RhSb3Se6S2 (C2/m)

RhSb3Se6S2 was built from RhSb3S8 (R-3m) by replacing 75% of the S by Se in an ordered pattern.

How was it computed?
VASP relaxed the cell in r2SCAN+D3(BJ), with PBE PAW potentials (S, Se, Rh_pv, Sb), a 450 eV cutoff, Gaussian smearing of 0.1 eV. That geometry also served for the hybrid HSE06+D3(BJ) (VASP). A copy was also relaxed with rev-vdW-DF2 (VASP).

Computing times, on virtual CPUs of a shared Intel Xeon server
Method | k-points | One run
r2SCAN+D3(BJ) (VASP) | 5×5×5 | not given
r2SCAN+D3(BJ) (GPAW) | 5×5×5 | 6.2 min on 8 CPUs
rev-vdW-DF2 (VASP) | 5×5×5 | not given
rMS-RPBEl (VASP) | 5×5×5 | not given
LAK (VASP) | 5×5×5 | not given
HSE06+D3(BJ) (VASP) | 6×6×6 | not given
One run is the wall time to compute the 12-atom cell from scratch, at fixed geometry with those k-points, plus any analysis of its bands, orbitals and charges, which differs between methods. HSE06+D3(BJ) (VASP) takes its exact exchange from every second k-point along each axis.

The formation energy's elemental references include the S8 molecule. HSE06+D3(BJ) tends to make a metal's bands too wide and its moments too large, so a GGA is often nearer to measurement. The density of states is a broadened average over interpolated bands, and can be 20% or more from the value at the Fermi level itself.

Where are the atoms?
data_RhSb3Se6S2
_symmetry_space_group_name_H-M 'C2/m'
_symmetry_Int_Tables_number 12
_cell_length_a 12.764
_cell_length_b 7.497
_cell_length_c 7.353
_cell_angle_alpha 90
_cell_angle_beta 124.52
_cell_angle_gamma 90
loop_
_atom_site_label
_atom_site_fract_x
_atom_site_fract_y
_atom_site_fract_z
Se1 0.7591 0 0.2361
Se2 0.4917 0.2677 0.2395
S1 0.2278 0 0.2323
Rh1 0 0 0
Sb1 0.25 0.25 0.5
Sb2 0 0.5 0

What does the calculation predict?
Method | Formation energy (eV/atom) | Volume per atom (Å³) | Density of states within 0.4 eV of E_F (states/eV per atom)
r2SCAN+D3(BJ) | −0.308 | 24.16 | 0.38
HSE06+D3(BJ) | n/a | n/a | 0.31
rev-vdW-DF2 | −0.262 | 24.32 | 0.40

It has no band gap in r2SCAN+D3(BJ). It has none in HSE06+D3(BJ) either.

What is known of its stability?
Its r2SCAN+D3(BJ) energy of mixing from RhSb3S8 and RhSb3Se8 in the R-3m structure is +3 meV/atom.